Computed properties of In3SbS4 (I-43m)

This crystal was modelled from Tl3SbS4 (I-43m; itself made from Tl3NbSe4 by substitution) by replacing Tl by In.

Method
Structure relaxed by PBE in the program VASP. Also run on that structure: G0W0@PBE (VASP). Relaxed separately: the machine-learned potential PET-MAD-S 1.6.

Computing times, on virtual CPUs of a shared server
Method | k-points | One run
PBE (VASP) | 5×5×5 | not given
rSCAN (GPAW) | 5×5×5 | 4.2 min on 2 CPUs
HSE06@PBE (GPAW) | 3×3×3 | 90 s on 2 CPUs
G0W0@PBE (VASP) | 2×2×2 | not given
PET-MAD-S 1.6 | n/a | under 1 s on 1 CPU
One run is the wall time to compute the 8-atom cell from scratch, at fixed geometry with those k-points, plus any analysis of its bands, orbitals and charges, which differs between methods.

A machine-learned potential finds that this structure, once disturbed, distorts and gains at least 26 meV per atom. The G0W0@PBE k-mesh misses a band edge, which was reached by a step of 0.29 eV along the PBE bands. The formation energy's elemental references include the S8 molecule.

Structure
The crystal is cubic (I-43m). Its primitive cell in JSON:
{"lattice_angstrom": [[-3.8837, 3.8837, 3.8837], [3.8837, -3.8837, 3.8837], [3.8837, 3.8837, -3.8837]], "species": ["S", "S", "S", "S", "Sb", "In", "In", "In"], "fractional": [[0.6467, 0.6467, 0.6467], [0.3533, 0.0, 0.0], [0.0, 0.3533, 0.0], [0.0, 0.0, 0.3533], [0.0, 0.0, 0.0], [0.5, 0.5, 0.0], [0.5, 0.0, 0.5], [0.0, 0.5, 0.5]]}

Properties
Property | PBE | G0W0@PBE | PET-MAD-S 1.6
Band gap (eV) | 0.64 | 1.32 | n/a
Formation energy (eV/atom) | −0.146 | n/a | −0.247
Volume per atom (Å³) | 29.29 | n/a | 27.35
Harmonic-mean hole mass (m_e) | 0.51 | n/a | n/a

In PBE the gap is indirect; the valence edge is mainly S p and In s; the conduction edge is mainly S p and Sb s. AM05 in the program Quantum ESPRESSO disagrees on the band gap, giving 0.25 eV.

Stability
At 0 K, PET-MAD-S 1.6 finds it unstable, with imaginary vibration at the zone centre (down to 37i cm⁻¹).